Computed properties of Cd2SnO3 (P-3m1)

The starting structure is that of MgZn2O3 (P-3m1), with Mg replaced by Sn and Zn replaced by Cd.

How was it computed?
Structure relaxed by r2SCAN in the program VASP. Relaxed separately: the machine-learned potential MACE-MPA-0 and optPBE-vdW (VASP).

Computing times, on virtual CPUs of a shared AMD EPYC server
Method | k-points | One run
r2SCAN (VASP) | 13×13×5 | 3.7 min on 2 CPUs
optPBE-vdW (VASP) | 13×13×5 | 2.7 min on 1 CPU
revTPSS (VASP) | 13×13×5 | 6.9 min on 1 CPU
HSE06 (VASP) | 12×12×6 | 96 min on 16 CPUs
MACE-MPA-0 | n/a | under 1 s on 1 CPU
One run is the wall time to compute the 6-atom cell from scratch, at fixed geometry with those k-points, plus any analysis of its bands, orbitals and charges, which differs between methods. HSE06 (VASP) takes its exact exchange from every second k-point along each axis.

A machine-learned potential finds that this structure, once disturbed, distorts and gains at least 64 meV per atom. optPBE-vdW is a nonlocal van der Waals functional whose exchange was fitted to molecular dimers. The density of states is a broadened average over interpolated bands, and can be 20% or more from the value at the Fermi level itself.

Where are the atoms?
{"space_group": "P-3m1 (No. 164)", "abc_angstrom": [3.416, 3.416, 8.45], "angles": [90, 90, 120], "sites": [["O", "2d", 0.3333, 0.6667, 0.1852], ["O", "1b", 0, 0, 0.5], ["Cd", "2d", 0.6667, 0.3333, 0.3427], ["Sn", "1a", 0, 0, 0]]}

What does the calculation predict?
Property | Method and value
Formation energy (eV/atom) | r2SCAN gives −1.082, MACE-MPA-0 gives −1.082, optPBE-vdW gives −1.123
Volume per atom (Å³) | r2SCAN gives 14.24, MACE-MPA-0 gives 14.69, optPBE-vdW gives 14.81
Bulk modulus (GPa) | MACE-MPA-0 gives 112
Density of states at E_F (states/eV per atom) | r2SCAN gives 0.10, optPBE-vdW gives 0.14

It has no band gap in r2SCAN, and the states at the Fermi level are mainly O p and Sn s.

What is known of its stability?
At 0 K, MACE-MPA-0 finds it unstable, with imaginary vibration at the zone centre (down to 101i cm⁻¹).